Crystal record: In2GaTlTe6 (P-6m2)

This crystal was modelled from In2GaAlS6 (P-6m2; itself made from InGaO3 by substitution) by replacing Al by Fe, then replacing S by Te, then replacing Fe by Tl.

Method
We optimised the atoms and lattice with plane-wave PBEsol in VASP, keeping the symmetry. For comparison we relaxed it with the machine-learned potential MACE-MPA-0.

Computing times, on virtual CPUs of a shared server
Method | k-points | Work | Runs | Total CPU time
PBEsol (VASP) | 9×9×2 | 6 cells of 10 atoms, relaxed | 43 | 3.7 h
MACE-MPA-0 | n/a | 6 cells of 10 atoms, relaxed, some with phonons and elastic constants | 125 | 0.7 min
This crystal was computed as one of a series. A total includes any relaxation, mostly from another method's geometry, and further runs for band edges, spin states, other properties or references, whose cells and meshes can differ.

A machine-learned potential finds that this structure, once disturbed, distorts and gains at least 200 meV per atom.

Structure
The crystal is hexagonal (P-6m2). Its primitive cell in POSCAR format:
In2GaTlTe6
1.0
4.673 0 0
-2.3365 4.0469 0
0 0 17.9524
Tl Te Ga In
1 6 1 2
Direct
0.3333 0.6667 0
0.3333 0.6667 0.1783
0.6667 0.3333 0.6558
0.6667 0.3333 0.3442
0.3333 0.6667 0.8217
0 0 0
0 0 0.5
0.6667 0.3333 0.5
0 0 0.2585
0 0 0.7415

Tl has 5 Te at 2.70 to 3.20 Å; In has 6 Te at 3.06 to 3.11 Å; Ga has 5 Te at 2.70 to 2.80 Å.

Properties
Formation energy (eV/atom): PBEsol gives 0.039, MACE-MPA-0 gives −0.054
Volume per atom (Å³): PBEsol gives 33.95, MACE-MPA-0 gives 35.46

It has no band gap in PBEsol.

Stability
At 0 K, MACE-MPA-0 finds it unstable, with imaginary vibration at the zone centre (down to 86i cm⁻¹). In PBEsol it is unstable against its elements.